Magnetic moments of GdCoGa4 (Cmcm)

The starting structure is that of HoNiGa4 (Cmcm), with Ho replaced by Gd, and Ni replaced by Co.

Method
VASP relaxed the atoms and the lattice in PBE+U, with PBE PAW potentials (Co, Ga_d, Gd), a 520 eV cutoff, Gaussian smearing of 0.1 eV, U = 6 eV on Gd f and 4×4×3 k-points along the computed cell's own vectors. The spins are collinear and spin–orbit coupling is left out, so no moment has an orbital part. An atom's moment is the part within a sphere round it, so the atoms' moments needn't add up to the cell's. In a test, a search of spin orders like the one below ended with antiparallel spins for three in four known antiferromagnets, and with parallel ones for seven in eight ferromagnets.

Computing times, on virtual CPUs of a shared server
Method | k-points | Work | Runs | Total CPU time
PBE+U (VASP) | 4×4×3 | 1 cell of 24 atoms, relaxed | 9 | 27 h
A total includes any relaxation, mostly from another method's geometry, and further runs for band edges, spin states, other properties or references, whose cells and meshes can differ.

The PBE+U formation energy is against the pure elements, each relaxed by the same method, and has no fitted corrections. In a test on known compounds, such values lay typically 0.05 eV per atom from measured enthalpies, and over 0.18 in one case of ten. It doesn't show whether the crystal is stable against other compounds.

Results
Property | Method and value
Net spin moment of the 24-atom cell | PBE+U gives 0.00 μB
Formation energy | PBE+U gives −0.482 eV/atom
Volume | PBE+U gives 17.48 Å³ per atom

In PBE+U the state given has antiparallel spins that cancel, and no gap or one of under 0.1 eV. Its spins started with sizes of 7 μB on Gd. The cell was doubled to hold this order. The crystal was first relaxed from a start with the spin of Gd opposed to those of the 3d metals, and two other patterns of signs were then tried at that geometry. The lower lay 3 meV per atom of Gd below the first state, so it was relaxed in its turn and is the one given. The first had parallel spins, with a net moment of 28.29 μB for this cell. So small a difference leaves the true order open. The relaxation kept the symmetry of the atoms and their starting spins. Any distortions of under 0.02 Å were then averaged out.

Structure
The crystal is orthorhombic (Cmcm). Its 24-atom cell in extended XYZ format, in Å:
24
Lattice="0 0 6.482 2.0689 -7.8222 0 8.2757 0 0" pbc="T T T"
Co 4.138 -3.489 1.62
Co 2.069 -4.334 4.861
Co 8.276 -3.489 1.62
Co 6.207 -4.334 4.861
Ga 2.069 -2.951 2.912
Ga 2.069 -6.665 4.861
Ga 2.069 0 0
Ga 4.138 -4.872 3.57
Ga 2.069 0 3.241
Ga 4.138 -4.872 6.153
Ga 2.069 -2.951 0.329
Ga 4.138 -1.157 1.62
Ga 6.207 -2.951 2.912
Ga 6.207 -6.665 4.861
Ga 6.207 0 0
Ga 8.276 -4.872 3.57
Ga 6.207 0 3.241
Ga 8.276 -4.872 6.153
Ga 6.207 -2.951 0.329
Ga 8.276 -1.157 1.62
Gd 4.138 -1.848 4.861
Gd 2.069 -5.974 1.62
Gd 8.276 -1.848 4.861
Gd 6.207 -5.974 1.62

Spin moments in μB, in the same order of atoms:
PBE+U: 0.00 0.00 0.00 0.00 0.00 0.00 0.00 0.00 0.00 0.00 0.00 0.00 0.00 0.00 0.00 0.00 0.00 0.00 0.00 0.00 6.91 6.91 −6.91 −6.91